Relaxed structures: Pb3ZrTi2O9

In Pb3ZrTi2O9, one Pb atom in 6 (site 3 of 3) was replaced by Li, Sb or Bi. All runs used one cell of 30 atoms, in which the atoms and the lattice relaxed.

Li substituting for Pb (site 3 of 3) in Pb3ZrTi2O9 (P4mm), 1 in 6, relaxed in PBE (Quantum ESPRESSO):
{"group": "I4mm", "cell": {"a": 5.485, "c": 28.393}, "sites": [["Li", "2a", 0, 0, 0.3881], ["O", "4b", 0, 0.5, 0.1663], ["O", "4b", 0, 0.5, 0.3312], ["O", "4b", 0, 0.5, 0.4888], ["O", "8c", 0.2489, 0.2489, 0.752], ["O", "8c", 0.2491, 0.2491, 0.4121], ["O", "8c", 0.2499, 0.2499, 0.0732], ["Pb", "2a", 0, 0, 0.016], ["Pb", "2a", 0, 0, 0.1987], ["Pb", "2a", 0, 0, 0.5168], ["Pb", "2a", 0, 0, 0.7001], ["Pb", "2a", 0, 0, 0.8587], ["Ti", "4b", 0, 0.5, 0.2708], ["Ti", "4b", 0, 0.5, 0.4265], ["Zr", "4b", 0, 0.5, 0.0977]]}

Sb substituting for Pb (site 3 of 3) in Pb3ZrTi2O9 (P4mm), 1 in 6, relaxed in PBE (Quantum ESPRESSO):
{"group": "I4mm", "cell": {"a": 5.583, "c": 27.401}, "sites": [["O", "4b", 0, 0.5, 0.1707], ["O", "4b", 0, 0.5, 0.3331], ["O", "4b", 0, 0.5, 0.4895], ["O", "8c", 0.2397, 0.2397, 0.409], ["O", "8c", 0.2483, 0.2483, 0.7542], ["O", "8c", 0.2499, 0.2499, 0.0764], ["Pb", "2a", 0, 0, 0.0199], ["Pb", "2a", 0, 0, 0.1999], ["Pb", "2a", 0, 0, 0.5197], ["Pb", "2a", 0, 0, 0.6985], ["Pb", "2a", 0, 0, 0.8488], ["Sb", "2a", 0, 0, 0.368], ["Ti", "4b", 0, 0.5, 0.2687], ["Ti", "4b", 0, 0.5, 0.4258], ["Zr", "4b", 0, 0.5, 0.1006]]}

Bi substituting for Pb (site 3 of 3) in Pb3ZrTi2O9 (P4mm), 1 in 6, spin-polarized, relaxed in PBE (Quantum ESPRESSO):
{"group": "I4mm", "cell": {"a": 5.61, "c": 26.833}, "sites": [["Bi", "2a", 0, 0, 0.3621], ["O", "4b", 0, 0.5, 0.1723], ["O", "4b", 0, 0.5, 0.3332], ["O", "4b", 0, 0.5, 0.4913], ["O", "8c", 0.2437, 0.2437, 0.41], ["O", "8c", 0.2495, 0.2495, 0.754], ["O", "8c", 0.2499, 0.2499, 0.077], ["Pb", "2a", 0, 0, 0.019], ["Pb", "2a", 0, 0, 0.1983], ["Pb", "2a", 0, 0, 0.5187], ["Pb", "2a", 0, 0, 0.6977], ["Pb", "2a", 0, 0, 0.8505], ["Ti", "4b", 0, 0.5, 0.2668], ["Ti", "4b", 0, 0.5, 0.4259], ["Zr", "4b", 0, 0.5, 0.1003]]}
